TlVO2 (P212121)

The starting structure is that of NaFeO2 (P212121), with Fe replaced by V, and Na replaced by Tl.

VASP relaxed the atoms and the lattice in PBE+U, with PBE PAW potentials (O, V_pv, Tl_d), a 520 eV cutoff, Gaussian smearing of 0.05 eV, U = 3.25 eV on V d and 4×4×3 k-points along the computed cell's own vectors. r2SCAN was run once at that geometry, with no U, from the same starting spins. The spins are collinear and spin–orbit coupling is left out, so no moment has an orbital part. An atom's moment is the part within a sphere round it, so the atoms' moments needn't add up to the cell's. In a test, such moments on V to Ni lay typically 0.2 to 0.4 μB from measured ordered moments. In a test, a search of spin orders like the one below ended with antiparallel spins for three in four known antiferromagnets, and with parallel ones for seven in eight ferromagnets.

Computing times, on virtual CPUs of a shared server
Method | k-points | Work | Runs | Total CPU time
PBE+U (VASP) | 4×4×3 | 1 cell of 16 atoms, relaxed | 5 | 86 min
r2SCAN (VASP) | 4×4×3 | 1 cell of 16 atoms, fixed geometry | 1 | 31 min
A total includes any relaxation, mostly from another method's geometry, and further runs for band edges, spin states, other properties or references, whose cells and meshes can differ.

The atoms moved far, or the cell changed much in shape, as it relaxed. So its bonds may not be those of the starting structure. The PBE+U formation energy is against the pure elements, each relaxed by the same method but with no U on V. It includes the fitted corrections of Wang et al. (2021) that the Materials Project uses: −0.687 eV for each O and −1.700 eV for each V. In a test on known compounds, such values lay typically 0.05 eV per atom from measured enthalpies, and over 0.18 in one case of ten. It doesn't show whether the crystal is stable against other compounds.

Net spin moment of the 16-atom cell: PBE+U gives 8.00 μB, r2SCAN gives 8.01 μB
Formation energy: PBE+U gives −1.778 eV/atom
Volume: PBE+U gives 17.84 Å³ per atom

In PBE+U the state given has parallel spins, and a gap at the computed k-points. Its spins started with sizes of 3 μB on V. The crystal was first relaxed from a start with parallel spins, and two other patterns of signs were then tried at that geometry. The first state is the one given. The nearest other had antiparallel spins that cancel, and lay 9 meV per atom of V above it. So small a difference leaves the true order open. The relaxation kept the symmetry of the atoms and their starting spins. Any distortions of under 0.02 Å were then averaged out.

The crystal is orthorhombic (P212121). Its 16-atom cell in POSCAR format:
TlVO2
1.0
5.8901 0 0
0 5.8805 0
0 0 8.2408
O V Tl
8 4 4
Direct
0.3152 0.3429 0.0184
0.1848 0.6571 0.5184
0.9286 0.5972 0.1855
0.4286 0.9028 0.8145
0.0714 0.0972 0.3145
0.5714 0.4028 0.6855
0.8152 0.1571 0.9816
0.6848 0.8429 0.4816
0.5322 0.2075 0.8716
0.4678 0.7075 0.6284
0.0322 0.2925 0.1284
0.9678 0.7925 0.3716
0.0309 0.2772 0.626
0.5309 0.2228 0.374
0.9691 0.7772 0.874
0.4691 0.7228 0.126

Spin moments in μB, in the same order of atoms:
PBE+U: −0.02 −0.02 −0.02 −0.02 −0.02 −0.02 −0.02 −0.02 1.90 1.90 1.90 1.90 0.02 0.02 0.02 0.02
r2SCAN: −0.03 −0.03 −0.02 −0.02 −0.02 −0.02 −0.03 −0.03 1.85 1.85 1.85 1.85 0.02 0.02 0.02 0.02